Relaxed structures: WMo2ReSe8

Biaxial strain was applied to WMo2ReSe8 in the (0001) plane. Positive strain is tensile. The atoms and the rest of the lattice relaxed, so that the only stress is the imposed one.

WMo2ReSe8 (P-6m2), -1% biaxial strain in the (0001) plane, spin-polarized, relaxed in PBE+D3(BJ) (GPAW):
{"group": "P-6m2", "cell": {"a": 3.235, "c": 25.481}, "sites": [["Mo", "2h", "1/3", "2/3", 0.2489], ["Re", "1e", "2/3", "1/3", 0], ["Se", "2h", "1/3", "2/3", 0.0668], ["Se", "2h", "1/3", "2/3", 0.4332], ["Se", "2i", "2/3", "1/3", 0.1825], ["Se", "2i", "2/3", "1/3", 0.3152], ["W", "1f", "2/3", "1/3", 0.5]]}

WMo2ReSe8 (P-6m2), +1% biaxial strain in the (0001) plane, spin-polarized, relaxed in PBE+D3(BJ) (GPAW):
{"group": "P-6m2", "cell": {"a": 3.3, "c": 25.208}, "sites": [["Mo", "2h", "1/3", "2/3", 0.2482], ["Re", "1e", "2/3", "1/3", 0], ["Se", "2h", "1/3", "2/3", 0.0653], ["Se", "2h", "1/3", "2/3", 0.4335], ["Se", "2i", "2/3", "1/3", 0.182], ["Se", "2i", "2/3", "1/3", 0.3143], ["W", "1f", "2/3", "1/3", 0.5]]}

WMo2ReSe8 (P-6m2), +2% biaxial strain in the (0001) plane, spin-polarized, relaxed in PBE+D3(BJ) (GPAW):
{"group": "P-6m2", "cell": {"a": 3.333, "c": 25.092}, "sites": [["Mo", "2h", "1/3", "2/3", 0.248], ["Re", "1e", "2/3", "1/3", 0], ["Se", "2h", "1/3", "2/3", 0.0647], ["Se", "2h", "1/3", "2/3", 0.4336], ["Se", "2i", "2/3", "1/3", 0.182], ["Se", "2i", "2/3", "1/3", 0.3139], ["W", "1f", "2/3", "1/3", 0.5]]}

WMo2ReSe8 (P-6m2), +2% biaxial strain in the (0001) plane, other dimensions held, spin-polarized, relaxed in PBE+D3(BJ) (GPAW):
{"group": "P-6m2", "cell": {"a": 3.333, "c": 25.338}, "sites": [["Mo", "2h", "1/3", "2/3", 0.2479], ["Re", "1e", "2/3", "1/3", 0], ["Se", "2h", "1/3", "2/3", 0.0642], ["Se", "2h", "1/3", "2/3", 0.4342], ["Se", "2i", "2/3", "1/3", 0.1825], ["Se", "2i", "2/3", "1/3", 0.3133], ["W", "1f", "2/3", "1/3", 0.5]]}
